Relaxed structures: In2AlPAs2

In In2AlPAs2, one Al atom in 4 (next to 4 As) was replaced by Si, Zn or Sn. All runs used one cell of 24 atoms, in which the atoms and the lattice relaxed.

In2AlPAs2 (P1), relaxed in r2SCAN:
24
Lattice="-2.3935 4.1652 6.8025 2.3944 4.1662 -6.8028 -10.8156 -2.084 -0.015" pbc="T T T"
P -9.577 4.165 -3.425
In -5.187 2.083 -3.149
As -2.746 2.082 -2.162
As -2.745 6.248 -2.162
In -9.237 2.082 -2.007
As -6.793 2.082 -1.022
As -6.792 6.247 -1.022
Al -2.458 -0.001 -0.844
Al -2.458 4.165 -0.844
As -0.147 0 -0.028
As -0.147 4.166 -0.028
Al -6.436 -0.001 0.306
Al -6.436 4.165 0.306
As -4.071 0 1.015
As -4.071 4.166 1.014
In -10.373 -0.001 1.41
In -10.372 4.165 1.41
P -7.924 -0.001 2.177
P -7.923 4.165 2.177
In -3.555 2.083 2.529
In -3.554 6.249 2.528
P -11.971 4.164 3.378
In -7.581 2.082 3.654
In -11.631 2.082 4.796

Si substituting for Al (next to 4 As) in In2AlPAs2 (P1), 1 in 4, spin-polarized, relaxed in r2SCAN:
24
Lattice="-2.3892 4.2003 6.8245 2.3938 4.1629 -6.8001 -10.8027 -2.0969 -0.0203" pbc="T T T"
In -5.195 2.08 -3.149
As -2.739 2.108 -2.136
As -2.729 6.244 -2.107
In -9.242 2.077 -2.016
As -6.799 2.087 -1.012
As -6.774 6.274 -1.001
Si -2.469 4.17 -0.852
Al -2.459 -0.003 -0.824
As -0.148 0 -0.027
As -0.216 4.197 -0.037
Al -6.438 -0.001 0.31
Al -6.41 4.178 0.293
As -4.075 -0.003 1.026
As -4.011 4.187 1.004
In -10.387 -0.006 1.402
In -10.338 4.183 1.425
P -7.933 0.01 2.172
P -7.868 4.177 2.189
In -3.536 2.073 2.541
In -3.525 6.28 2.558
P -11.953 0.014 3.392
P -11.937 4.186 3.396
In -7.572 2.08 3.667
In -11.612 2.1 4.815

Si substituting for Al (next to 4 As) in In2AlPAs2 (P1), 1 in 4, spin-polarized, relaxed in PBEsol:
24
Lattice="-2.3816 4.1782 6.8072 2.3883 4.1412 -6.7822 -10.7855 -2.0887 -0.0246" pbc="T T T"
In -5.191 2.074 -3.141
As -2.736 2.112 -2.141
As -2.723 6.195 -2.112
In -9.228 2.063 -2.019
As -6.793 2.077 -1.017
As -6.765 6.238 -1.007
Al -2.455 -0.004 -0.819
Si -2.46 4.145 -0.831
As -0.143 -0.003 -0.031
As -0.207 4.178 -0.035
Al -6.439 -0.003 0.305
Al -6.404 4.155 0.294
As -4.077 -0.003 1.019
As -4.008 4.163 1.01
In -10.368 -0.01 1.394
In -10.309 4.16 1.424
P -7.929 0.008 2.166
P -7.854 4.157 2.192
In -3.519 2.054 2.531
In -3.504 6.253 2.548
P -11.931 0.011 3.374
P -11.91 4.16 3.38
In -7.559 2.063 3.655
In -11.59 2.084 4.794

Zn substituting for Al (next to 4 As) in In2AlPAs2 (P1), 1 in 4, relaxed in r2SCAN:
24
Lattice="-2.3991 4.1375 6.7855 2.3986 4.1592 -6.799 -10.8539 -2.0735 -0.0175" pbc="T T T"
In -5.181 2.073 -3.14
As -2.759 2.08 -2.155
As -2.761 6.218 -2.165
In -9.262 2.081 -1.993
As -6.808 2.075 -1.034
As -6.819 6.222 -1.042
Al -2.469 0.002 -0.864
Zn -2.472 4.158 -0.848
As -0.168 4.137 -0.057
As -0.151 0.001 -0.032
Al -6.453 -0.001 0.306
Al -6.462 4.152 0.311
As -4.079 -0.004 1.014
As -4.098 4.144 0.983
In -10.38 0.019 1.405
In -10.405 4.129 1.389
P -7.938 -0.007 2.18
P -7.972 4.147 2.16
In -3.585 2.097 2.536
In -3.585 6.2 2.529
P -12.027 4.142 3.347
P -12.022 -0.012 3.351
In -7.582 2.082 3.649
In -11.667 2.067 4.778

Zn substituting for Al (next to 4 As) in In2AlPAs2 (P1), 1 in 4, relaxed in PBEsol:
24
Lattice="-2.3944 4.1281 6.7624 2.3896 4.1382 -6.7703 -10.8151 -2.0603 -0.0164" pbc="T T T"
In -5.16 2.065 -3.126
As -2.749 6.185 -2.15
As -2.745 2.084 -2.144
In -9.232 2.075 -1.983
As -6.786 2.071 -1.032
As -6.799 6.203 -1.038
Al -2.464 0.003 -0.863
Zn -2.469 4.14 -0.841
As -0.178 4.123 -0.057
As -0.149 0.002 -0.03
Al -6.436 0.003 0.308
Al -6.445 4.14 0.317
As -4.066 -0.001 1.017
As -4.08 4.133 0.979
In -10.341 0.027 1.403
In -10.368 4.117 1.39
P -7.915 0 2.18
P -7.95 4.138 2.164
In -3.569 2.094 2.527
In -3.573 6.177 2.526
P -11.98 -0.003 3.338
P -11.987 4.137 3.337
In -7.554 2.081 3.638
In -11.63 2.068 4.761

Sn substituting for Al (next to 4 As) in In2AlPAs2 (P1), 1 in 4, relaxed in r2SCAN:
24
Lattice="-2.3979 4.2506 6.8327 2.3995 4.2394 -6.8257 -10.8727 -2.1246 -0.0294" pbc="T T T"
P -9.631 -0.005 -3.423
P -9.624 4.244 -3.408
In -5.251 2.076 -3.196
As -2.795 1.889 -2.263
In -9.259 2.115 -2.023
As -6.808 2.111 -1.019
Sn -2.486 4.234 -1.022
As -6.821 6.377 -1.015
Al -2.468 0.002 -0.766
As -0.139 0.018 0
As -0.054 4.231 0.037
Al -6.469 -0.002 0.316
Al -6.499 4.245 0.284
As -4.099 0.003 1.076
As -4.136 4.247 1.054
In -10.45 4.266 1.412
In -10.399 -0.024 1.453
P -7.999 4.248 2.145
P -7.936 -0.003 2.215
In -3.536 2.144 2.525
In -3.537 6.349 2.523
In -7.658 2.161 3.634
As -5.193 2.353 4.577
In -11.681 2.13 4.818

Sn substituting for Al (next to 4 As) in In2AlPAs2 (P1), 1 in 4, relaxed in PBEsol:
24
Lattice="-2.4211 4.2136 6.8773 2.4263 4.1751 -6.8518 -10.8777 -2.1041 0.0042" pbc="T T T"
In -1.096 2.121 -4.304
In -5.254 2.063 -3.178
As -2.775 1.969 -2.275
In -9.239 2.09 -2.018
As -6.805 2.094 -1
As -6.819 6.291 -0.993
Al -2.462 -0.009 -0.818
Sn -2.514 4.164 -0.822
As -0.137 0.012 -0.036
As -0.022 4.205 0.018
Al -6.493 -0.007 0.326
Al -6.539 4.195 0.333
As -4.101 0.006 1.026
As -4.202 4.205 1.196
In -10.409 -0.031 1.465
In -10.437 4.226 1.478
P -7.957 -0.005 2.218
P -7.995 4.2 2.216
In -3.532 2.06 2.566
P -12.022 0.015 3.434
P -12.022 4.203 3.46
In -7.686 2.103 3.681
As -5.202 2.212 4.615
In -11.698 2.102 4.873
